Relaxed structures: Pb3Sn2Se4Te

In Pb3Sn2Se4Te, one Pb atom in 9 (site 1 of 3) was replaced by Ga or In. All runs used one cell of 30 atoms, in which the atoms and the lattice relaxed.

Pb3Sn2Se4Te (Cm), relaxed in r2SCAN (doubtful: the cell's symmetry or starting geometry may have kept it from a lower structure):
{"group": "Cm", "cell": {"a": 7.557, "b": 4.372, "c": 18.108, "beta": 98.0}, "sites": [["Pb", "2a", 0.3014, 0.5, 0.4071], ["Pb", "2a", 0.4026, 0, 0.2084], ["Pb", "2a", 0.4946, 0.5, 0.984], ["Se", "2a", 0.0049, 0.5, 0.511], ["Se", "2a", 0.1049, 0, 0.3111], ["Se", "2a", 0.2974, 0, 0.8878], ["Se", "2a", 0.401, 0.5, 0.6996], ["Sn", "2a", 0.0944, 0.5, 0.7903], ["Sn", "2a", 0.1977, 0, 0.6014], ["Te", "2a", 0.2009, 0.5, 0.0992]]}

Pb3Sn2Se4Te (Cm), relaxed in PBEsol:
{"group": "Cm", "cell": {"a": 7.469, "b": 4.322, "c": 17.835, "beta": 97.94}, "sites": [["Pb", "2a", 0.3023, 0.5, 0.4089], ["Pb", "2a", 0.4031, 0, 0.21], ["Pb", "2a", 0.4958, 0.5, 0.985], ["Se", "2a", 0.0031, 0.5, 0.5097], ["Se", "2a", 0.103, 0, 0.3098], ["Se", "2a", 0.2959, 0, 0.8861], ["Se", "2a", 0.3995, 0.5, 0.698], ["Sn", "2a", 0.0974, 0.5, 0.7913], ["Sn", "2a", 0.2005, 0, 0.603], ["Te", "2a", 0.1994, 0.5, 0.098]]}

Ga substituting for Pb (site 1 of 3) in Pb3Sn2Se4Te (Cm), 1 in 9, relaxed in r2SCAN (doubtful: the cells may differ in a second way, such as a distortion that only some of them made, so their differences needn't come from the stated change):
30
Lattice="-6.5631 -3.7031 -0.0282 -6.6377 3.8323 -0.0564 2.0967 -1.2105 -17.7344" pbc="T T T"
Te -9.071 0.127 -16.195
Te -4.571 0.257 -16.167
Te -0.113 0.065 -16.072
Pb -4.468 -2.39 -14.095
Pb -2.247 1.297 -14.095
Pb -6.727 1.362 -14.123
Se -6.761 -1.097 -12.352
Se -4.634 2.675 -12.386
Se -2.356 -1.132 -12.323
Pb -8.835 0.097 -10.556
Pb -0.023 0.013 -10.495
Pb -4.427 0.067 -10.528
Se -4.524 -2.361 -8.768
Se -6.78 1.396 -8.796
Se -2.378 1.373 -8.768
Sn -2.093 -1.303 -6.998
Sn -6.481 -1.239 -7.026
Sn -4.312 2.49 -7.025
Se -8.92 0.145 -5.421
Se -4.511 0.117 -5.393
Se -0.106 0.061 -5.345
Sn -4.236 -2.511 -3.595
Sn -6.507 1.221 -3.623
Sn -2.059 1.189 -3.605
Se -6.643 -1.226 -2.013
Se -2.185 -1.169 -1.985
Se -4.624 2.67 -1.997
Pb -8.756 0.059 -0.26
Ga -6.506 3.756 -0.332
Pb -4.355 0.018 -0.232

Ga substituting for Pb (site 1 of 3) in Pb3Sn2Se4Te (Cm), 1 in 9, relaxed in PBEsol:
30
Lattice="-6.429 -3.7077 -0.0044 -6.4325 3.7138 -0.0088 2.1261 -1.2275 -17.5734" pbc="T T T"
Te -8.692 -0.042 -15.966
Te -4.306 0.127 -15.961
Te 0.09 -0.052 -15.948
Pb -4.305 -2.403 -13.964
Pb -6.501 1.222 -13.968
Pb -2.103 1.214 -13.969
Se -6.448 -1.232 -12.16
Se -2.154 -1.222 -12.156
Se -4.313 2.49 -12.218
Pb -8.6 0 -10.417
Pb -4.297 0.026 -10.413
Pb 0.011 -0.006 -10.392
Se -4.299 -2.446 -8.619
Se -6.46 1.238 -8.623
Se -2.154 1.244 -8.614
Sn -6.429 -1.241 -6.934
Sn -2.136 -1.233 -6.93
Sn -4.289 2.476 -6.934
Se -8.596 -0.002 -5.295
Se -4.292 0.024 -5.291
Se -0.006 0.003 -5.26
Sn -4.253 -2.457 -3.577
Sn -6.427 1.204 -3.582
Sn -2.174 1.255 -3.568
Se -6.424 -1.335 -1.942
Se -2.052 -1.191 -1.938
Se -4.394 2.537 -1.944
Ga 0.004 -0.002 -0.353
Pb -8.572 0.004 -0.241
Pb -4.286 0 -0.237

In substituting for Pb (site 1 of 3) in Pb3Sn2Se4Te (Cm), 1 in 9, relaxed in r2SCAN (doubtful: the cells may differ in a second way, such as a distortion that only some of them made, so their differences needn't come from the stated change):
30
Lattice="-6.5986 -3.7431 -0.0267 -6.6563 3.843 -0.0533 2.1098 -1.2181 -17.7106" pbc="T T T"
Te -8.912 0.047 -16.09
Te -4.439 0.108 -16.063
Te 0.038 -0.022 -16.005
Pb -4.498 -2.412 -14.081
Pb -2.281 1.317 -14.106
Pb -6.759 1.359 -14.108
Se -6.608 -1.225 -12.257
Se -4.431 2.558 -12.313
Se -2.185 -1.251 -12.23
Pb -8.973 0.136 -10.584
Pb -4.547 0.116 -10.557
Pb -0.103 0.06 -10.531
Se -4.365 -2.497 -8.694
Se -6.619 1.285 -8.72
Se -2.178 1.258 -8.692
Sn -6.836 -1.098 -7.102
Sn -2.409 -1.117 -7.076
Sn -4.646 2.683 -7.076
Se -8.815 0.018 -5.365
Se -4.365 0.038 -5.338
Se 0.044 -0.025 -5.265
Sn -4.565 -2.401 -3.699
Sn -6.802 1.411 -3.726
Sn -2.434 1.405 -3.711
Se -4.456 2.573 -1.964
Se -6.522 -1.355 -1.933
Se -2.03 -1.26 -1.907
Pb -4.445 0.048 -0.302
In -0.018 0.01 -0.307
Pb -8.862 0.082 -0.329

In substituting for Pb (site 1 of 3) in Pb3Sn2Se4Te (Cm), 1 in 9, relaxed in PBEsol:
30
Lattice="-6.4652 -3.7319 -0.0044 -6.4658 3.733 -0.0088 2.1374 -1.234 -17.5561" pbc="T T T"
Te -8.692 -0.022 -15.904
Te 0.048 -0.028 -15.882
Te -4.326 0.074 -15.899
Pb -4.328 -2.442 -13.914
Pb -6.514 1.237 -13.918
Pb -2.136 1.233 -13.923
Se -4.328 2.499 -12.169
Se -6.48 -1.242 -12.119
Se -2.163 -1.232 -12.114
Pb -8.644 0.004 -10.403
Pb -4.325 0.019 -10.399
Pb 0.003 -0.001 -10.387
Se -4.322 -2.469 -8.596
Se -6.488 1.245 -8.601
Se -2.16 1.247 -8.591
Sn -6.471 -1.25 -6.963
Sn -2.152 -1.236 -6.959
Sn -4.318 2.493 -6.956
Se -8.641 -0.01 -5.29
Se -4.311 0.023 -5.286
Se -0.003 0.002 -5.265
Sn -4.29 -2.474 -3.635
Sn -6.467 1.221 -3.639
Sn -2.184 1.261 -3.624
Se -6.458 -1.299 -1.964
Se -2.103 -1.222 -1.96
Se -4.371 2.524 -1.975
Pb -8.619 0.001 -0.264
Pb -4.309 -0.001 -0.259
In 0.001 -0.001 -0.321
